Relaxed structures: NaPb

The crystal structure of NaPb was changed from P4/mmm to CsCl type or CuPt type. The composition was held, and the atoms and the lattice relaxed within each structure's symmetry.

NaPb (P4/mmm), relaxed in r2SCAN (VASP):
{"group": "P4/mmm", "cell": {"a": 3.335, "c": 4.982}, "sites": [["Na", "1d", 0.5, 0.5, 0.5], ["Pb", "1a", 0, 0, 0]]}

NaPb (P4/mmm), relaxed in RPBE (VASP):
{"group": "P4/mmm", "cell": {"a": 3.468, "c": 5.064}, "sites": [["Na", "1d", 0.5, 0.5, 0.5], ["Pb", "1a", 0, 0, 0]]}

NaPb (P4/mmm), relaxed in optB88-vdW (CP2K) (doubtful: it relaxed to a cell whose proportions differ from the given one's by over 8%):
{"group": "P4/mmm", "cell": {"a": 3.516, "c": 4.779}, "sites": [["Na", "1d", 0.5, 0.5, 0.5], ["Pb", "1a", 0, 0, 0]]}

NaPb (Pm-3m), unstable to distortion according to a learned potential, relaxed in r2SCAN (VASP):
{"group": "Pm-3m", "cell": {"a": 3.79}, "sites": [["Na", "1a", 0, 0, 0], ["Pb", "1b", 0.5, 0.5, 0.5]]}

NaPb (Pm-3m), unstable to distortion according to a learned potential, relaxed in optB88-vdW (CP2K):
{"group": "Pm-3m", "cell": {"a": 3.868}, "sites": [["Na", "1a", 0, 0, 0], ["Pb", "1b", 0.5, 0.5, 0.5]]}

NaPb (R-3m), unstable to distortion according to a learned potential, relaxed in r2SCAN (VASP):
{"group": "R-3m", "cell": {"a": 3.539, "c": 15.974}, "sites": [["Na", "3a", 0, 0, 0], ["Pb", "3b", 0, 0, 0.5]]}

NaPb (R-3m), unstable to distortion according to a learned potential, relaxed in PBEsol (Quantum ESPRESSO):
{"group": "R-3m", "cell": {"a": 3.5, "c": 16.055}, "sites": [["Na", "3a", 0, 0, 0], ["Pb", "3b", 0, 0, 0.5]]}

NaPb (R-3m), unstable to distortion according to a learned potential, relaxed in RPBE (VASP):
{"group": "R-3m", "cell": {"a": 3.613, "c": 16.61}, "sites": [["Na", "3a", 0, 0, 0], ["Pb", "3b", 0, 0, 0.5]]}

NaPb (R-3m), unstable to distortion according to a learned potential, relaxed in optB88-vdW (CP2K):
{"group": "R-3m", "cell": {"a": 3.618, "c": 16.114}, "sites": [["Na", "3a", 0, 0, 0], ["Pb", "3b", 0, 0, 0.5]]}
